Computed properties of Cu8Sn3 (C2/m)

This crystal was derived from Ag8Sn3 (C2/m) by replacing Ag by Cu.

Method
Our DFT code relaxed the cell in PBEsol, with our DFT code's soft PAW datasets, plane waves to 420 eV, Gaussian smearing of 0.1 eV. A copy was also relaxed with the hybrid HSE06 (our DFT code), the machine-learned potential SevenNet-0 and r2SCAN (our DFT code).

Computing times, on virtual CPUs of a shared AMD EPYC server
Method | k-points | One run
PBEsol (our DFT code) | 8×8×3 | 70 s on 1 CPU
MS0 (VASP) | 8×8×3 | not given
r2SCAN (our DFT code) | 8×8×3 | 56 s on 1 CPU
HSE06 (our DFT code) | 8×8×3 | 74 s on 8 CPUs
SevenNet-0 | n/a | under 1 s on 1 CPU
One run is the wall time to compute the 11-atom cell from scratch, at fixed geometry with those k-points, plus any analysis of its bands, orbitals and charges, which differs between methods.

HSE06 tends to make a metal's bands too wide and its moments too large, so a GGA is often nearer to measurement. The density of states is a broadened average over interpolated bands, and can be 20% or more from the value at the Fermi level itself.

Structure
Monoclinic, C2/m (No. 12), with a = 8.464 Å, b = 3.772 Å, c = 10.049 Å, β = 103.0°
Cu 4i (0.169, 0, 0.2644), 4i (0.725, 0, 0.0903), 4i (0.366, 0, 0.5493), 4i (0.448, 0, 0.1771)
Sn 2a (0, 0, 0), 4i (0.105, 0, 0.6472)

Properties
Property | PBEsol | HSE06 | SevenNet-0 | r2SCAN
Formation energy (eV/atom) | 0.045 | 0.012 | 0.023 | 0.101
Volume per atom (Å³) | 14.21 | 14.87 | 14.83 | 14.43
Bulk modulus (GPa) | 121 | n/a | 110 | 115
Density of states within 0.4 eV of E_F (states/eV per atom) | 0.30 | 0.25 | n/a | 0.29
Shear modulus (GPa) | 26 | n/a | 16 | 22
Debye temperature from elasticity (K) | 233 | n/a | 188 | 216
Highest phonon at Γ (cm⁻¹) | 204 | n/a | 192 | 200

It has no band gap in PBEsol. It has none in HSE06 either.

Stability
At 0 K, PBEsol finds no imaginary vibration at the zone centre. In PBEsol it is unstable against its elements.